Relaxed structures: TiOsP

Biaxial strain was applied to TiOsP in the (10-10) plane. Positive strain is tensile. Indices refer to the conventional cell of the ordered crystal (P-62m). The atoms and the rest of the lattice relaxed, so that the only stress is the imposed one.

TiOsP (P-62m), relaxed in r2SCAN (VASP):
{"group": "P-62m", "cell": {"a": 6.236, "c": 3.708}, "sites": [["Os", "3f", 0, 0.2529, 0], ["P", "1b", 0, 0, 0.5], ["P", "2c", "1/3", "2/3", 0], ["Ti", "3g", 0, 0.5831, 0.5]]}

TiOsP (P-62m), relaxed in vdW-DF2 (SIESTA):
{"group": "P-62m", "cell": {"a": 6.401, "c": 3.803}, "sites": [["Os", "3f", 0, 0.254, 0], ["P", "1b", 0, 0, 0.5], ["P", "2c", "1/3", "2/3", 0], ["Ti", "3g", 0, 0.584, 0.5]]}

TiOsP (P-62m), -1% biaxial strain in the (10-10) plane, relaxed in r2SCAN (VASP):
{"group": "Amm2", "cell": {"a": 3.671, "b": 10.887, "c": 6.174}, "sites": [["Os", "2a", 0, 0, 0.746], ["Os", "4d", 0, 0.126, 0.126], ["P", "2b", 0.5, 0, 0.9989], ["P", "4d", 0, 0.1672, 0.5007], ["Ti", "2b", 0.5, 0, 0.4165], ["Ti", "4e", 0.5, 0.2082, 0.7926]]}

TiOsP (P-62m), -1% biaxial strain in the (10-10) plane, relaxed in PBEsol (GPAW):
{"group": "Amm2", "cell": {"a": 3.638, "b": 10.846, "c": 6.15}, "sites": [["Os", "2a", 0, 0, 0.7471], ["Os", "4d", 0, 0.1254, 0.1254], ["P", "2b", 0.5, 0, 0.9991], ["P", "4d", 0, 0.1672, 0.5008], ["Ti", "2b", 0.5, 0, 0.4156], ["Ti", "4e", 0.5, 0.2078, 0.7929]]}

TiOsP (P-62m), -1% biaxial strain in the (10-10) plane, relaxed in vdW-DF2 (SIESTA):
{"group": "Amm2", "cell": {"a": 3.765, "b": 11.179, "c": 6.338}, "sites": [["Os", "2a", 0, 0, 0.745], ["Os", "4d", 0, 0.1266, 0.1265], ["P", "2b", 0.5, 0, 0.999], ["P", "4d", 0, 0.1672, 0.5008], ["Ti", "2b", 0.5, 0, 0.4156], ["Ti", "4e", 0.5, 0.2079, 0.7929]]}

TiOsP (P-62m), -2% biaxial strain in the (10-10) plane, relaxed in r2SCAN (VASP):
{"group": "Amm2", "cell": {"a": 3.634, "b": 10.978, "c": 6.112}, "sites": [["Os", "2a", 0, 0, 0.7448], ["Os", "4d", 0, 0.1256, 0.1255], ["P", "2b", 0.5, 0, 0.9979], ["P", "4d", 0, 0.1677, 0.5015], ["Ti", "2b", 0.5, 0, 0.4161], ["Ti", "4e", 0.5, 0.2081, 0.7936]]}

TiOsP (P-62m), -2% biaxial strain in the (10-10) plane, relaxed in PBEsol (GPAW):
{"group": "Amm2", "cell": {"a": 3.602, "b": 10.936, "c": 6.088}, "sites": [["Os", "2a", 0, 0, 0.7457], ["Os", "4d", 0, 0.1251, 0.125], ["P", "2b", 0.5, 0, 0.9982], ["P", "4d", 0, 0.1678, 0.5016], ["Ti", "2b", 0.5, 0, 0.4151], ["Ti", "4e", 0.5, 0.2077, 0.7939]]}

TiOsP (P-62m), -2% biaxial strain in the (10-10) plane, relaxed in vdW-DF2 (SIESTA):
{"group": "Amm2", "cell": {"a": 3.727, "b": 11.275, "c": 6.274}, "sites": [["Os", "2a", 0, 0, 0.7438], ["Os", "4d", 0, 0.1262, 0.126], ["P", "2b", 0.5, 0, 0.9982], ["P", "4d", 0, 0.1678, 0.5017], ["Ti", "2b", 0.5, 0, 0.4151], ["Ti", "4e", 0.5, 0.2077, 0.7938]]}

TiOsP (P-62m), -3% biaxial strain in the (10-10) plane, relaxed in r2SCAN (VASP):
{"group": "Amm2", "cell": {"a": 3.597, "b": 11.074, "c": 6.049}, "sites": [["Os", "2a", 0, 0, 0.7433], ["Os", "4d", 0, 0.1252, 0.1251], ["P", "2b", 0.5, 0, 0.997], ["P", "4d", 0, 0.1683, 0.5023], ["Ti", "2b", 0.5, 0, 0.4155], ["Ti", "4e", 0.5, 0.2079, 0.7947]]}

TiOsP (P-62m), -3% biaxial strain in the (10-10) plane, relaxed in PBEsol (GPAW):
{"group": "Amm2", "cell": {"a": 3.565, "b": 11.031, "c": 6.026}, "sites": [["Os", "2a", 0, 0, 0.744], ["Os", "4d", 0, 0.1247, 0.1246], ["P", "2b", 0.5, 0, 0.9974], ["P", "4d", 0, 0.1684, 0.5024], ["Ti", "2b", 0.5, 0, 0.4145], ["Ti", "4e", 0.5, 0.2075, 0.795]]}

TiOsP (P-62m), -3% biaxial strain in the (10-10) plane, relaxed in vdW-DF2 (SIESTA):
{"group": "Amm2", "cell": {"a": 3.688, "b": 11.377, "c": 6.21}, "sites": [["Os", "2a", 0, 0, 0.7422], ["Os", "4d", 0, 0.1256, 0.1256], ["P", "2b", 0.5, 0, 0.9974], ["P", "4d", 0, 0.1684, 0.5025], ["Ti", "2b", 0.5, 0, 0.4145], ["Ti", "4e", 0.5, 0.2076, 0.7948]]}

TiOsP (P-62m), -3% biaxial strain in the (10-10) plane, other dimensions held, relaxed in r2SCAN (VASP):
{"group": "Amm2", "cell": {"a": 3.597, "b": 10.802, "c": 6.049}, "sites": [["Os", "2a", 0, 0, 0.7446], ["Os", "4d", 0, 0.126, 0.1258], ["P", "2b", 0.5, 0, 0.9982], ["P", "4d", 0, 0.1676, 0.5014], ["Ti", "2b", 0.5, 0, 0.4164], ["Ti", "4e", 0.5, 0.2082, 0.7932]]}

TiOsP (P-62m), -3% biaxial strain in the (10-10) plane, other dimensions held, relaxed in PBEsol (GPAW):
{"group": "Amm2", "cell": {"a": 3.565, "b": 10.76, "c": 6.026}, "sites": [["Os", "2a", 0, 0, 0.7455], ["Os", "4d", 0, 0.1255, 0.1253], ["P", "2b", 0.5, 0, 0.9985], ["P", "4d", 0, 0.1677, 0.5014], ["Ti", "2b", 0.5, 0, 0.4155], ["Ti", "4e", 0.5, 0.2078, 0.7935]]}

TiOsP (P-62m), -3% biaxial strain in the (10-10) plane, other dimensions held, relaxed in vdW-DF2 (SIESTA):
{"group": "Amm2", "cell": {"a": 3.688, "b": 11.088, "c": 6.21}, "sites": [["Os", "2a", 0, 0, 0.7436], ["Os", "4d", 0, 0.1264, 0.1262], ["P", "2b", 0.5, 0, 0.9985], ["P", "4d", 0, 0.1677, 0.5015], ["Ti", "2b", 0.5, 0, 0.4156], ["Ti", "4e", 0.5, 0.2079, 0.7934]]}
